Relaxed structures: TaMoN

In TaMoN, one Mo atom in 8 was replaced by Na or Zr. All runs used one cell of 24 atoms, in which the atoms and the lattice relaxed.

TaMoN (P4/nmm), relaxed in GAM (VASP):
{"group": "P4/nmm", "origin": 2, "cell": {"a": 3.08, "c": 7.878}, "sites": [["Mo", "2c", 0.25, 0.25, 0.5978], ["N", "2c", 0.25, 0.25, 0.8788], ["Ta", "2c", 0.25, 0.25, 0.1709]]}

Na substituting for Mo in TaMoN (P4/nmm), 1 in 8, relaxed in r2SCAN (our DFT code):
{"group": "I4mm", "cell": {"a": 6.16, "c": 15.686}, "sites": [["Mo", "2a", 0, 0, 0.7999], ["Mo", "4b", 0, 0.5, 0.2974], ["Mo", "8c", 0.2448, 0.2448, 0.7011], ["N", "2a", 0, 0, 0.4401], ["N", "2a", 0, 0, 0.9407], ["N", "4b", 0, 0.5, 0.4385], ["N", "8c", 0.2495, 0.2495, 0.0613], ["Na", "2a", 0, 0, 0.2967], ["Ta", "2a", 0, 0, 0.0841], ["Ta", "2a", 0, 0, 0.5818], ["Ta", "4b", 0, 0.5, 0.0831], ["Ta", "8c", 0.2495, 0.2495, 0.9174]]}

Na substituting for Mo in TaMoN (P4/nmm), 1 in 8, relaxed in PBEsol (our DFT code):
{"group": "I4mm", "cell": {"a": 6.137, "c": 15.554}, "sites": [["Mo", "2a", 0, 0, 0.8001], ["Mo", "4b", 0, 0.5, 0.2974], ["Mo", "8c", 0.2448, 0.2448, 0.7009], ["N", "2a", 0, 0, 0.4397], ["N", "2a", 0, 0, 0.9405], ["N", "4b", 0, 0.5, 0.4375], ["N", "8c", 0.2495, 0.2495, 0.062], ["Na", "2a", 0, 0, 0.2967], ["Ta", "2a", 0, 0, 0.0832], ["Ta", "2a", 0, 0, 0.5806], ["Ta", "4b", 0, 0.5, 0.0817], ["Ta", "8c", 0.2495, 0.2495, 0.9185]]}

Na substituting for Mo in TaMoN (P4/nmm), 1 in 8, relaxed in GAM (VASP):
{"group": "I4mm", "cell": {"a": 6.168, "c": 15.796}, "sites": [["Mo", "2a", 0, 0, 0.8001], ["Mo", "4b", 0, 0.5, 0.298], ["Mo", "8c", 0.2463, 0.2463, 0.7011], ["N", "2a", 0, 0, 0.4407], ["N", "2a", 0, 0, 0.9413], ["N", "4b", 0, 0.5, 0.4396], ["N", "8c", 0.2498, 0.2498, 0.0603], ["Na", "2a", 0, 0, 0.2964], ["Ta", "2a", 0, 0, 0.0847], ["Ta", "2a", 0, 0, 0.5838], ["Ta", "4b", 0, 0.5, 0.0863], ["Ta", "8c", 0.2497, 0.2497, 0.9148]]}

Na substituting for Mo in TaMoN (P4/nmm), 1 in 8, relaxed in r2SCAN+SOC (our DFT code):
{"group": "I4mm", "cell": {"a": 6.157, "c": 15.688}, "sites": [["Mo", "2a", 0, 0, 0.8], ["Mo", "4b", 0, 0.5, 0.2975], ["Mo", "8c", 0.2448, 0.2448, 0.701], ["N", "2a", 0, 0, 0.4402], ["N", "2a", 0, 0, 0.9408], ["N", "4b", 0, 0.5, 0.4386], ["N", "8c", 0.2495, 0.2495, 0.0612], ["Na", "2a", 0, 0, 0.2967], ["Ta", "2a", 0, 0, 0.0841], ["Ta", "2a", 0, 0, 0.5818], ["Ta", "4b", 0, 0.5, 0.0831], ["Ta", "8c", 0.2495, 0.2495, 0.9173]]}

Na substituting for Mo in TaMoN (P4/nmm), 1 in 8, relaxed in HSE06 (our DFT code):
{"group": "I4mm", "cell": {"a": 6.141, "c": 15.594}, "sites": [["Mo", "2a", 0, 0, 0.7997], ["Mo", "4b", 0, 0.5, 0.297], ["Mo", "8c", 0.2441, 0.2441, 0.7014], ["N", "2a", 0, 0, 0.4399], ["N", "2a", 0, 0, 0.9407], ["N", "4b", 0, 0.5, 0.4379], ["N", "8c", 0.2495, 0.2495, 0.0617], ["Na", "2a", 0, 0, 0.2965], ["Ta", "2a", 0, 0, 0.0844], ["Ta", "2a", 0, 0, 0.5815], ["Ta", "4b", 0, 0.5, 0.0827], ["Ta", "8c", 0.2489, 0.2489, 0.9175]]}

Zr substituting for Mo in TaMoN (P4/nmm), 1 in 8, relaxed in r2SCAN (our DFT code):
{"group": "I4mm", "cell": {"a": 6.186, "c": 15.719}, "sites": [["Mo", "2a", 0, 0, 0.8006], ["Mo", "4b", 0, 0.5, 0.2978], ["Mo", "8c", 0.2444, 0.2444, 0.7003], ["N", "2a", 0, 0, 0.4409], ["N", "2a", 0, 0, 0.94], ["N", "4b", 0, 0.5, 0.4388], ["N", "8c", 0.2496, 0.2496, 0.0612], ["Ta", "2a", 0, 0, 0.0838], ["Ta", "2a", 0, 0, 0.5832], ["Ta", "4b", 0, 0.5, 0.0831], ["Ta", "8c", 0.2496, 0.2496, 0.9181], ["Zr", "2a", 0, 0, 0.2935]]}

Zr substituting for Mo in TaMoN (P4/nmm), 1 in 8, relaxed in PBEsol (our DFT code):
{"group": "I4mm", "cell": {"a": 6.16, "c": 15.588}, "sites": [["Mo", "2a", 0, 0, 0.8007], ["Mo", "4b", 0, 0.5, 0.2979], ["Mo", "8c", 0.2444, 0.2444, 0.7004], ["N", "2a", 0, 0, 0.4403], ["N", "2a", 0, 0, 0.9393], ["N", "4b", 0, 0.5, 0.438], ["N", "8c", 0.2497, 0.2497, 0.062], ["Ta", "2a", 0, 0, 0.0826], ["Ta", "2a", 0, 0, 0.5821], ["Ta", "4b", 0, 0.5, 0.0817], ["Ta", "8c", 0.2499, 0.2499, 0.9192], ["Zr", "2a", 0, 0, 0.2935]]}

Zr substituting for Mo in TaMoN (P4/nmm), 1 in 8, relaxed in GAM (VASP):
{"group": "I4mm", "cell": {"a": 6.197, "c": 15.836}, "sites": [["Mo", "2a", 0, 0, 0.8006], ["Mo", "4b", 0, 0.5, 0.2982], ["Mo", "8c", 0.2448, 0.2448, 0.7], ["N", "2a", 0, 0, 0.4418], ["N", "2a", 0, 0, 0.9408], ["N", "4b", 0, 0.5, 0.4398], ["N", "8c", 0.2494, 0.2494, 0.0602], ["Ta", "2a", 0, 0, 0.0863], ["Ta", "2a", 0, 0, 0.5848], ["Ta", "4b", 0, 0.5, 0.0856], ["Ta", "8c", 0.249, 0.249, 0.9158], ["Zr", "2a", 0, 0, 0.2943]]}

Zr substituting for Mo in TaMoN (P4/nmm), 1 in 8, relaxed in r2SCAN+SOC (our DFT code):
{"group": "I4mm", "cell": {"a": 6.184, "c": 15.72}, "sites": [["Mo", "2a", 0, 0, 0.8007], ["Mo", "4b", 0, 0.5, 0.2979], ["Mo", "8c", 0.2444, 0.2444, 0.7003], ["N", "2a", 0, 0, 0.4409], ["N", "2a", 0, 0, 0.9401], ["N", "4b", 0, 0.5, 0.4389], ["N", "8c", 0.2495, 0.2495, 0.0612], ["Ta", "2a", 0, 0, 0.0838], ["Ta", "2a", 0, 0, 0.5832], ["Ta", "4b", 0, 0.5, 0.0831], ["Ta", "8c", 0.2496, 0.2496, 0.9181], ["Zr", "2a", 0, 0, 0.2935]]}

Zr substituting for Mo in TaMoN (P4/nmm), 1 in 8, relaxed in HSE06 (our DFT code):
{"group": "I4mm", "cell": {"a": 6.168, "c": 15.625}, "sites": [["Mo", "2a", 0, 0, 0.8005], ["Mo", "4b", 0, 0.5, 0.2974], ["Mo", "8c", 0.2443, 0.2443, 0.7006], ["N", "2a", 0, 0, 0.4405], ["N", "2a", 0, 0, 0.9398], ["N", "4b", 0, 0.5, 0.4383], ["N", "8c", 0.2498, 0.2498, 0.0616], ["Ta", "2a", 0, 0, 0.0838], ["Ta", "2a", 0, 0, 0.5833], ["Ta", "4b", 0, 0.5, 0.083], ["Ta", "8c", 0.2493, 0.2493, 0.9182], ["Zr", "2a", 0, 0, 0.2932]]}
